Relaxed structures: SiGe

In SiGe, every Si atom was replaced by Ti, Sn or Ta. Each began in the structure of SiGe, and the atoms and the lattice relaxed within its symmetry.

TaGe (F-43m), unstable to distortion according to a learned potential, relaxed in PBEsol (GPAW):
{"group": "F-43m", "cell": {"a": 5.79}, "sites": [["Ge", "4d", 0.25, 0.25, 0.75], ["Ta", "4a", 0, 0, 0]]}
